Tetragonal MnPt5Ga4 from first principles

This crystal was modelled from MnCo5Ga4 (P4/mmm) by replacing Co by Pt.

The DFT code relaxed the cell in PBEsol, with the DFT code's soft PAW datasets, plane waves to 420 eV, Gaussian smearing of 0.1 eV. A copy was also relaxed with the hybrid HSE06, the machine-learned potential MACE-MPA-0 and r2SCAN.

Computing times, on virtual CPUs of a shared AMD EPYC server
Method | k-points | One run
PBEsol | 11×11×2 | 66 s on 1 CPU
r2SCAN | 11×11×2 | 53 s on 1 CPU
HSEsol | 10×10×2 | 44 s on 12 CPUs
HSE06 | 10×10×2 | 44 s on 12 CPUs
MACE-MPA-0 | n/a | under 1 s on 1 CPU
PBEsol+DMFT (w2dynamics) | 12×12×2 | not given
One run is the wall time to compute the 10-atom cell from scratch, at fixed geometry with those k-points, plus any analysis of its bands, orbitals and charges, which differs between methods. DMFT's k-points and times are for primitive cells, which can have fewer atoms, and one run covers its bands and all the iterations of its loop.

PBEsol: This metal's shear constants change too much with the k-mesh or smearing to give. The formation energy's elemental references include antiferromagnetic fcc Mn. HSE06 tends to make a metal's bands too wide and its moments too large, so a GGA is often nearer to measurement. The density of states is a broadened average over interpolated bands, and can be 20% or more from the value at the Fermi level itself. Bulk MnPt5Ga4 was computed with parallel spins. At its relaxed geometry under PBEsol, the lower of two antiparallel starts ends within 15 meV per magnetic atom, so the true order is left open.

Property | PBEsol | HSE06 | MACE-MPA-0 | r2SCAN
Formation energy (eV/atom) | −0.486 | −0.711 | −0.514 | −0.569
Spin moment per atom (μB) | 0.41 | 0.46 | n/a | 0.43
Volume per atom (Å³) | 14.64 | 14.96 | 15.18 | 14.89
Bulk modulus (GPa) | 191 | n/a | n/a | 185
Density of states at E_F (states/eV per atom) | 0.36 | 0.24 | n/a | 0.30
Highest phonon at Γ (cm⁻¹) | 239 | n/a | 224 | 243

It has no band gap in PBEsol. It has none in HSEsol or HSE06 either. Dynamical mean-field theory (PBEsol+DMFT in w2dynamics; U = 6 eV and J = 0.76 eV on Mn d) describes the paramagnet at 600 K. Such results depend on U and J. The paramagnet is a bad metal, in which d electrons of Mn scatter too strongly to form quasiparticles, so it has no mass enhancement. It has unscreened d moments of up to 3.8 μB.

At 0 K, PBEsol finds no imaginary vibration at the zone centre, though MACE-MPA-0 finds almost no stiffness against one strain.

The crystal is tetragonal (P4/mmm). Its primitive cell in POSCAR format:
MnPt5Ga4
1.0
3.2351 0 0
0 3.2351 0
0 0 13.989
Mn Pt Ga
1 5 4
Direct
0 0 0
0.5 0.5 0.5
0.5 0.5 0.1003
0.5 0.5 0.8997
0.5 0.5 0.2996
0.5 0.5 0.7004
0 0 0.195
0 0 0.805
0 0 0.3989
0 0 0.6011